Computed properties of ScTaIr2 (Pm)

ScTaIr2 was built from ZrTaIr2 (Pm) by replacing Zr by Sc.

Our DFT code relaxed the cell in r2SCAN, with our DFT code's soft PAW datasets, plane waves to 500 eV, Gaussian smearing of 0.1 eV. A copy was also relaxed with the hybrid HSE06 (our DFT code).

Computing times, on virtual CPUs of a shared AMD EPYC server
Method | k-points | One run
r2SCAN (our DFT code) | 12×8×7 | 70 s on 1 CPU
r2SCAN+SOC (our DFT code) | 12×8×7 | 91 s on 2 CPUs
HSE06 (our DFT code) | 10×7×6 | 1.8 min on 2 CPUs
One run is the wall time to compute the 4-atom cell from scratch, at fixed geometry with those k-points, plus any analysis of its bands, orbitals and charges, which differs between methods.

The cell's proportions changed by 28% as it relaxed. The plasma energy is the unscreened one, from the bands' slopes on the Fermi surface, which was sampled on a fine grid of its own, and not on the k-mesh. It is not the plasmon's energy, which is shifted by transitions between bands. Among metals that have been measured, Drude fits to optical data mostly come within 10% of such values for simple and noble metals. They are up to about 40% lower for transition metals and their compounds, and lower still for strongly correlated ones. The mean over directions is a root mean square. Spin-orbit coupling can matter with Ir and Ta: in tests on metals with 5d elements, it lowered the plasma energy by 5% typically and 17% at most. The product ρλ of resistivity and mean free path follows from the Fermi surface alone, which was sampled on a fine grid of its own, and not on the k-mesh. It assumes one mean free path λ for all electrons, and gives neither ρ nor λ by itself. The smaller it is, the less resistivity a thin film's or wire's surfaces add. As a guide to real films it is rough: among metals that have been measured, fits to resistivity against thickness match it for some, and are larger for most, at times tenfold. The mean over directions is a harmonic one. Spin-orbit coupling can matter with Ir and Ta: in tests on W and Pt, it raised ρλ by 10 to 25%. HSE06 tends to make a metal's bands too wide and its moments too large, so a GGA is often nearer to measurement.

The crystal is monoclinic (Pm). Its primitive cell in POSCAR format:
ScTaIr2
1.0
2.9475 0 -0.3509
0 4.5849 0
-1.97 0 5.0981
Sc Ta Ir
1 1 2
Direct
0.9049 0 0.0152
0.3676 0.5 0.5745
0.8047 0 0.4915
0.4773 0.5 0.0843

At 0 K, PBEsol in our DFT code finds an imaginary vibration in a supercell of 96 atoms, which may only come from too few k-points, though PBEsol in the program VASP finds no imaginary vibration at the zone centre.

Method | Formation energy (eV/atom) | Volume per atom (Å³) | Drude plasma energy (mean over directions), in eV | Resistivity times mean free path, ρλ (mean over directions), in 10⁻¹⁶ Ω m²
r2SCAN | −0.808 | 16.43 | 4.63 | 12.6
HSE06 | −0.884 | 16.39 | n/a | n/a

It has no band gap in r2SCAN, and the states at the Fermi level are mainly Ta d and Ir d. It has none in HSE06 either.